Relaxed structures: Cs2RuClBr5

In Cs2RuClBr5, every Cs atom was replaced by Na, K or Rb. Each began in the structure of Cs2RuClBr5, and the atoms and the lattice relaxed within its symmetry.

Cs2RuClBr5 (I4mm), spin-polarized, relaxed in optB88-vdW (VASP):
{"group": "I4mm", "cell": {"a": 7.394, "c": 10.607}, "sites": [["Br", "2a", 0, 0, 0.0138], ["Br", "8c", 0.2409, 0.2409, 0.2503], ["Cl", "2a", 0, 0, 0.4742], ["Cs", "4b", 0, 0.5, 0.0002], ["Ru", "2a", 0, 0, 0.2506]]}

Cs2RuClBr5 (I4mm), spin-polarized, relaxed in mBEEF (VASP):
{"group": "I4mm", "cell": {"a": 7.864, "c": 10.605}, "sites": [["Br", "2a", 0, 0, 0.0184], ["Br", "8c", 0.2264, 0.2264, 0.2502], ["Cl", "2a", 0, 0, 0.4693], ["Cs", "4b", 0, 0.5, 0.0002], ["Ru", "2a", 0, 0, 0.2511]]}

Cs2RuClBr5 (I4mm), spin-polarized, relaxed in vdW-DF2 (SIESTA):
{"group": "I4mm", "cell": {"a": 7.517, "c": 10.782}, "sites": [["Br", "2a", 0, 0, 0.0111], ["Br", "8c", 0.2443, 0.2443, 0.2499], ["Cl", "2a", 0, 0, 0.4783], ["Cs", "4b", 0, 0.5, 0.5], ["Ru", "2a", 0, 0, 0.2511]]}

Na2RuClBr5 (I4mm), spin-polarized, unstable to distortion according to a learned potential, relaxed in r2SCAN (our DFT code):
{"group": "I4mm", "cell": {"a": 7.507, "c": 9.992}, "sites": [["Br", "2a", 0, 0, 0.0329], ["Br", "8c", 0.2377, 0.2377, 0.2763], ["Cl", "2a", 0, 0, 0.5056], ["Na", "4b", 0, 0.5, 0.41], ["Ru", "2a", 0, 0, 0.2764]]}

Na2RuClBr5 (I4mm), spin-polarized, unstable to distortion according to a learned potential, relaxed in HSE06 (our DFT code):
{"group": "I4mm", "cell": {"a": 7.607, "c": 10.701}, "sites": [["Br", "2a", 0, 0, 0.0552], ["Br", "8c", 0.2336, 0.2336, 0.2822], ["Cl", "2a", 0, 0, 0.4942], ["Na", "4b", 0, 0.5, 0.3901], ["Ru", "2a", 0, 0, 0.2816]]}

K2RuClBr5 (I4mm), spin-polarized, relaxed in r2SCAN (our DFT code) (doubtful: it relaxed to a cell whose proportions differ from the given one's by over 8%):
{"group": "I4mm", "cell": {"a": 7.534, "c": 9.595}, "sites": [["Br", "2a", 0, 0, 0.9967], ["Br", "8c", 0.2361, 0.2361, 0.2502], ["Cl", "2a", 0, 0, 0.4912], ["K", "4b", 0, 0.5, 0.0001], ["Ru", "2a", 0, 0, 0.2511]]}

K2RuClBr5 (I4mm), spin-polarized, relaxed in HSE06 (our DFT code):
{"group": "I4mm", "cell": {"a": 7.596, "c": 9.812}, "sites": [["Br", "2a", 0, 0, 0.0029], ["Br", "8c", 0.2328, 0.2328, 0.2502], ["Cl", "2a", 0, 0, 0.4849], ["K", "4b", 0, 0.5, 0.0001], ["Ru", "2a", 0, 0, 0.2513]]}

K2RuClBr5 (I4mm), spin-polarized, relaxed in vdW-DF2 (SIESTA):
{"group": "I4mm", "cell": {"a": 7.354, "c": 10.199}, "sites": [["Br", "2a", 0, 0, 0.0012], ["Br", "8c", 0.2481, 0.2481, 0.2496], ["Cl", "2a", 0, 0, 0.4897], ["K", "4b", 0, 0.5, 0.4995], ["Ru", "2a", 0, 0, 0.2517]]}

Rb2RuClBr5 (I4mm), spin-polarized, relaxed in optB88-vdW (VASP):
{"group": "I4mm", "cell": {"a": 7.266, "c": 10.23}, "sites": [["Br", "2a", 0, 0, 0.0068], ["Br", "8c", 0.2444, 0.2444, 0.2501], ["Cl", "2a", 0, 0, 0.4821], ["Rb", "4b", 0, 0.5, 0.4999], ["Ru", "2a", 0, 0, 0.251]]}

Rb2RuClBr5 (I4mm), spin-polarized, relaxed in r2SCAN (our DFT code):
{"group": "I4mm", "cell": {"a": 7.565, "c": 9.971}, "sites": [["Br", "2a", 0, 0, 0.0047], ["Br", "8c", 0.2353, 0.2353, 0.2503], ["Cl", "2a", 0, 0, 0.4831], ["Rb", "4b", 0, 0.5, 0], ["Ru", "2a", 0, 0, 0.2511]]}

Rb2RuClBr5 (I4mm), spin-polarized, relaxed in HSE06 (our DFT code):
{"group": "I4mm", "cell": {"a": 7.671, "c": 10.134}, "sites": [["Br", "2a", 0, 0, 0.0096], ["Br", "8c", 0.2307, 0.2307, 0.2502], ["Cl", "2a", 0, 0, 0.4779], ["Rb", "4b", 0, 0.5, 0.0002], ["Ru", "2a", 0, 0, 0.2512]]}

Rb2RuClBr5 (I4mm), spin-polarized, relaxed in vdW-DF2 (SIESTA):
{"group": "I4mm", "cell": {"a": 7.401, "c": 10.456}, "sites": [["Br", "2a", 0, 0, 0.0056], ["Br", "8c", 0.2471, 0.2471, 0.2498], ["Cl", "2a", 0, 0, 0.4848], ["Rb", "4b", 0, 0.5, 0.4994], ["Ru", "2a", 0, 0, 0.2515]]}

Rb2RuClBr5 (I4mm), held on the lattice of Cs2RuClBr5, spin-polarized, relaxed in PBEsol (our DFT code):
{"group": "I4mm", "cell": {"a": 7.373, "c": 10.573}, "sites": [["Br", "2a", 0, 0, 0.0168], ["Br", "8c", 0.2376, 0.2376, 0.2505], ["Cl", "2a", 0, 0, 0.4711], ["Rb", "4b", 0, 0.5, 0.4997], ["Ru", "2a", 0, 0, 0.2507]]}

Rb2RuClBr5 (I4mm), held on the lattice of Cs2RuClBr5, spin-polarized, relaxed in r2SCAN (our DFT code):
{"group": "I4mm", "cell": {"a": 7.693, "c": 10.461}, "sites": [["Br", "2a", 0, 0, 0.0148], ["Br", "8c", 0.2318, 0.2318, 0.2505], ["Cl", "2a", 0, 0, 0.4728], ["Rb", "4b", 0, 0.5, 0.4998], ["Ru", "2a", 0, 0, 0.2511]]}

Rb2RuClBr5 (I4mm), held on the lattice of Cs2RuClBr5, spin-polarized, relaxed in HSE06 (our DFT code):
{"group": "I4mm", "cell": {"a": 7.829, "c": 10.593}, "sites": [["Br", "2a", 0, 0, 0.0191], ["Br", "8c", 0.2264, 0.2264, 0.2505], ["Cl", "2a", 0, 0, 0.4686], ["Rb", "4b", 0, 0.5, 0.4996], ["Ru", "2a", 0, 0, 0.2513]]}

Rb2RuClBr5 (I4mm), held on the lattice of Cs2RuClBr5, spin-polarized, relaxed in vdW-DF2 (SIESTA):
{"group": "I4mm", "cell": {"a": 7.516, "c": 10.785}, "sites": [["Br", "2a", 0, 0, 0.0111], ["Br", "8c", 0.2443, 0.2443, 0.2498], ["Cl", "2a", 0, 0, 0.4784], ["Rb", "4b", 0, 0.5, 0.5], ["Ru", "2a", 0, 0, 0.2513]]}
